Relaxed structures: Rb2SiF6

A uniaxial stress strained Rb2SiF6 along [111]. Positive strain is tensile. The atoms and the rest of the lattice relaxed, so that the only stress is the imposed one.

Rb2SiF6 (Fm-3m), relaxed in WC (GPAW):
{"group": "Fm-3m", "cell": {"a": 8.457}, "sites": [["F", "24e", 0, 0, 0.203], ["Rb", "8c", 0.25, 0.25, 0.25], ["Si", "4a", 0, 0, 0]]}

Rb2SiF6 (Fm-3m), relaxed in vdW-DF (SIESTA):
{"group": "Fm-3m", "cell": {"a": 8.49}, "sites": [["F", "24e", 0, 0, 0.2063], ["Rb", "8c", 0.25, 0.25, 0.25], ["Si", "4a", 0, 0, 0]]}

Rb2SiF6 (Fm-3m), -1% uniaxial strain along [111], relaxed in PBEsol (Quantum ESPRESSO):
{"group": "R-3m", "cell": {"a": 5.961, "c": 14.421}, "sites": [["F", "18h", 0.0639, 0.5319, 0.7348], ["Rb", "6c", 0, 0, 0.251], ["Si", "3a", 0, 0, 0]]}

Rb2SiF6 (Fm-3m), -1% uniaxial strain along [111], relaxed in vdW-DF (SIESTA):
{"group": "R-3m", "cell": {"a": 6.029, "c": 14.542}, "sites": [["F", "18h", 0.0594, 0.5297, 0.7361], ["Rb", "6c", 0, 0, 0.2513], ["Si", "3a", 0, 0, 0]]}

Rb2SiF6 (Fm-3m), -0.5% uniaxial strain along [111], relaxed in PBEsol (Quantum ESPRESSO):
{"group": "R-3m", "cell": {"a": 5.951, "c": 14.494}, "sites": [["F", "18h", 0.0635, 0.5317, 0.7345], ["Rb", "6c", 0, 0, 0.2504], ["Si", "3a", 0, 0, 0]]}

Rb2SiF6 (Fm-3m), -0.5% uniaxial strain along [111], relaxed in vdW-DF (SIESTA):
{"group": "R-3m", "cell": {"a": 6.017, "c": 14.615}, "sites": [["F", "18h", 0.0589, 0.5294, 0.7358], ["Rb", "6c", 0, 0, 0.2506], ["Si", "3a", 0, 0, 0]]}

Rb2SiF6 (Fm-3m), +0.5% uniaxial strain along [111], relaxed in PBEsol (Quantum ESPRESSO):
{"group": "R-3m", "cell": {"a": 5.934, "c": 14.64}, "sites": [["F", "18h", 0.0627, 0.5313, 0.7339], ["Rb", "6c", 0, 0, 0.2495], ["Si", "3a", 0, 0, 0]]}

Rb2SiF6 (Fm-3m), +0.5% uniaxial strain along [111], relaxed in vdW-DF (SIESTA):
{"group": "R-3m", "cell": {"a": 5.997, "c": 14.762}, "sites": [["F", "18h", 0.058, 0.529, 0.7352], ["Rb", "6c", 0, 0, 0.2496], ["Si", "3a", 0, 0, 0]]}

Rb2SiF6 (Fm-3m), +1% uniaxial strain along [111], relaxed in PBEsol (Quantum ESPRESSO):
{"group": "R-3m", "cell": {"a": 5.925, "c": 14.713}, "sites": [["F", "18h", 0.0623, 0.5312, 0.7335], ["Rb", "6c", 0, 0, 0.249], ["Si", "3a", 0, 0, 0]]}

Rb2SiF6 (Fm-3m), +1% uniaxial strain along [111], relaxed in WC (GPAW):
{"group": "R-3m", "cell": {"a": 5.962, "c": 14.766}, "sites": [["F", "18h", 0.0619, 0.531, 0.7338], ["Rb", "6c", 0, 0, 0.2492], ["Si", "3a", 0, 0, 0]]}

Rb2SiF6 (Fm-3m), +1% uniaxial strain along [111], relaxed in vdW-DF (SIESTA):
{"group": "R-3m", "cell": {"a": 5.99, "c": 14.836}, "sites": [["F", "18h", 0.0577, 0.5289, 0.7348], ["Rb", "6c", 0, 0, 0.2491], ["Si", "3a", 0, 0, 0]]}

Rb2SiF6 (Fm-3m), +1% uniaxial strain along [111], other dimensions held, relaxed in PBEsol (Quantum ESPRESSO):
{"group": "R-3m", "cell": {"a": 5.947, "c": 14.713}, "sites": [["F", "18h", 0.0633, 0.5316, 0.7336], ["Rb", "6c", 0, 0, 0.2493], ["Si", "3a", 0, 0, 0]]}

Rb2SiF6 (Fm-3m), +1% uniaxial strain along [111], other dimensions held, relaxed in vdW-DF (SIESTA):
{"group": "R-3m", "cell": {"a": 5.997, "c": 14.836}, "sites": [["F", "18h", 0.058, 0.529, 0.7348], ["Rb", "6c", 0, 0, 0.2492], ["Si", "3a", 0, 0, 0]]}
